Relaxed structures: HfN

The crystal structure of HfN was changed from P63/mmc to zinc blende, NiAs type or rocksalt. The composition was held, and the atoms and the lattice relaxed within each structure's symmetry.

HfN (P63/mmc), started as P63/mmc, relaxed in SOGGA11 (VASP):
{"group": "P6_3/mmc", "cell": {"a": 3.147, "c": 5.402}, "sites": [["Hf", "2c", "1/3", "2/3", 0.25], ["N", "2a", 0, 0, 0]]}

HfN (P63/mmc), started as P63/mmc, relaxed in revTPSS (VASP):
{"group": "P6_3/mmc", "cell": {"a": 3.134, "c": 5.41}, "sites": [["Hf", "2c", "1/3", "2/3", 0.25], ["N", "2a", 0, 0, 0]]}

HfN (F-43m), relaxed in r2SCAN (our DFT code):
{"group": "F-43m", "cell": {"a": 4.893}, "sites": [["Hf", "4a", 0, 0, 0], ["N", "4d", 0.25, 0.25, 0.75]]}

HfN (F-43m), relaxed in revTPSS (VASP):
{"group": "F-43m", "cell": {"a": 4.884}, "sites": [["Hf", "4a", 0, 0, 0], ["N", "4d", 0.25, 0.25, 0.75]]}

HfN (P63/mmc), started as NiAs type, relaxed in r2SCAN (our DFT code):
{"group": "P6_3/mmc", "cell": {"a": 3.153, "c": 5.602}, "sites": [["Hf", "2a", 0, 0, 0], ["N", "2c", "1/3", "2/3", 0.25]]}

HfN (P63/mmc), started as NiAs type, relaxed in revTPSS (VASP):
{"group": "P6_3/mmc", "cell": {"a": 3.124, "c": 5.646}, "sites": [["Hf", "2a", 0, 0, 0], ["N", "2c", "1/3", "2/3", 0.25]]}

HfN (Fm-3m), relaxed in SOGGA11 (VASP):
{"group": "Fm-3m", "cell": {"a": 4.521}, "sites": [["Hf", "4a", 0, 0, 0], ["N", "4b", 0, 0, 0.5]]}
